Relaxed structures: SrO2

In SrO2, every O atom was replaced by S or Se. Each began in the structure of SrO2, and the atoms and the lattice relaxed within its symmetry.

SrO2 (I4/mmm), unstable to distortion according to a learned potential, relaxed in r2SCAN (VASP):
{"group": "I4/mmm", "cell": {"a": 3.545, "c": 6.691}, "sites": [["O", "4e", 0, 0, 0.3879], ["Sr", "2a", 0, 0, 0]]}

SrO2 (I4/mmm), unstable to distortion according to a learned potential, relaxed in WC (SIESTA):
{"group": "I4/mmm", "cell": {"a": 3.526, "c": 6.659}, "sites": [["O", "4e", 0, 0, 0.3873], ["Sr", "2a", 0, 0, 0]]}

SrS2 (I4/mmm), relaxed in r2SCAN (VASP):
{"group": "I4/mmm", "cell": {"a": 4.056, "c": 9.745}, "sites": [["S", "4e", 0, 0, 0.3905], ["Sr", "2a", 0, 0, 0]]}

SrS2 (I4/mmm), relaxed in PBEsol (VASP):
{"group": "I4/mmm", "cell": {"a": 4.001, "c": 9.501}, "sites": [["S", "4e", 0, 0, 0.3875], ["Sr", "2a", 0, 0, 0]]}

SrS2 (I4/mmm), relaxed in WC (SIESTA):
{"group": "I4/mmm", "cell": {"a": 4.016, "c": 9.406}, "sites": [["S", "4e", 0, 0, 0.3843], ["Sr", "2a", 0, 0, 0]]}

SrSe2 (I4/mmm), unstable to distortion according to a learned potential, relaxed in r2SCAN (VASP):
{"group": "I4/mmm", "cell": {"a": 4.19, "c": 10.558}, "sites": [["Se", "4e", 0, 0, 0.3851], ["Sr", "2a", 0, 0, 0]]}

SrSe2 (I4/mmm), unstable to distortion according to a learned potential, relaxed in PBEsol (VASP):
{"group": "I4/mmm", "cell": {"a": 4.127, "c": 10.131}, "sites": [["Se", "4e", 0, 0, 0.3798], ["Sr", "2a", 0, 0, 0]]}

SrSe2 (I4/mmm), unstable to distortion according to a learned potential, relaxed in WC (SIESTA):
{"group": "I4/mmm", "cell": {"a": 4.122, "c": 10.036}, "sites": [["Se", "4e", 0, 0, 0.3757], ["Sr", "2a", 0, 0, 0]]}
